Relaxed structures: RbF

A uniaxial stress strained RbF along [110]. Positive strain is tensile. The atoms and the rest of the lattice relaxed, so that the only stress is the imposed one.

RbF (Fm-3m), -1% uniaxial strain along [110], relaxed in LDA (VASP):
{"group": "Immm", "cell": {"a": 3.827, "b": 3.891, "c": 5.471}, "sites": [["F", "2c", 0, 0, 0.5], ["Rb", "2a", 0, 0, 0]]}

RbF (Fm-3m), +1% uniaxial strain along [110], relaxed in LDA (VASP):
{"group": "Immm", "cell": {"a": 3.842, "b": 3.905, "c": 5.464}, "sites": [["F", "2c", 0, 0, 0.5], ["Rb", "2a", 0, 0, 0]]}

RbF (Fm-3m), +2% uniaxial strain along [110], relaxed in LDA (VASP):
{"group": "Immm", "cell": {"a": 3.816, "b": 3.943, "c": 5.459}, "sites": [["F", "2c", 0, 0, 0.5], ["Rb", "2a", 0, 0, 0]]}

RbF (Fm-3m), +2% uniaxial strain along [110], other dimensions held, relaxed in LDA (VASP):
{"group": "Immm", "cell": {"a": 3.866, "b": 3.943, "c": 5.467}, "sites": [["F", "2c", 0, 0, 0.5], ["Rb", "2a", 0, 0, 0]]}
